Relaxed structures: MgCdZn2O4

Biaxial strain was applied to MgCdZn2O4 in the (0001) plane. Positive strain is tensile. Indices refer to the conventional cell of the ordered crystal (R3m). The atoms and the rest of the lattice relaxed, so that the only stress is the imposed one.

MgCdZn2O4 (R3m), -1.5% biaxial strain in the (0001) plane, relaxed in PBE (VASP):
{"group": "R3m", "cell": {"a": 3.289, "c": 33.68}, "sites": [["Cd", "3a", 0, 0, 0.2478], ["Mg", "3a", 0, 0, 0.0044], ["O", "3a", 0, 0, 0.1819], ["O", "3a", 0, 0, 0.436], ["O", "3a", 0, 0, 0.6899], ["O", "3a", 0, 0, 0.9462], ["Zn", "3a", 0, 0, 0.495], ["Zn", "3a", 0, 0, 0.7488]]}

MgCdZn2O4 (R3m), -0.75% biaxial strain in the (0001) plane, relaxed in PBE (VASP):
{"group": "R3m", "cell": {"a": 3.314, "c": 33.496}, "sites": [["Cd", "3a", 0, 0, 0.7519], ["Mg", "3a", 0, 0, 0.9955], ["O", "3a", 0, 0, 0.0541], ["O", "3a", 0, 0, 0.3103], ["O", "3a", 0, 0, 0.5642], ["O", "3a", 0, 0, 0.8184], ["Zn", "3a", 0, 0, 0.251], ["Zn", "3a", 0, 0, 0.5047]]}

MgCdZn2O4 (R3m), +0.75% biaxial strain in the (0001) plane, relaxed in PBE (VASP):
{"group": "R3m", "cell": {"a": 3.364, "c": 33.128}, "sites": [["Cd", "3a", 0, 0, 0.2486], ["Mg", "3a", 0, 0, 0.0048], ["O", "3a", 0, 0, 0.1812], ["O", "3a", 0, 0, 0.4354], ["O", "3a", 0, 0, 0.6894], ["O", "3a", 0, 0, 0.9454], ["Zn", "3a", 0, 0, 0.4957], ["Zn", "3a", 0, 0, 0.7495]]}

MgCdZn2O4 (R3m), +1.5% biaxial strain in the (0001) plane, relaxed in PBE (VASP):
{"group": "R3m", "cell": {"a": 3.389, "c": 32.945}, "sites": [["Cd", "3a", 0, 0, 0.2489], ["Mg", "3a", 0, 0, 0.005], ["O", "3a", 0, 0, 0.181], ["O", "3a", 0, 0, 0.4352], ["O", "3a", 0, 0, 0.6892], ["O", "3a", 0, 0, 0.9452], ["Zn", "3a", 0, 0, 0.4959], ["Zn", "3a", 0, 0, 0.7497]]}

MgCdZn2O4 (R3m), +1.5% biaxial strain in the (0001) plane, other dimensions held, relaxed in PBE (VASP):
{"group": "R3m", "cell": {"a": 3.389, "c": 33.312}, "sites": [["Cd", "3a", 0, 0, 0.2488], ["Mg", "3a", 0, 0, 0.0048], ["O", "3a", 0, 0, 0.1812], ["O", "3a", 0, 0, 0.4354], ["O", "3a", 0, 0, 0.6894], ["O", "3a", 0, 0, 0.9453], ["Zn", "3a", 0, 0, 0.4957], ["Zn", "3a", 0, 0, 0.7495]]}
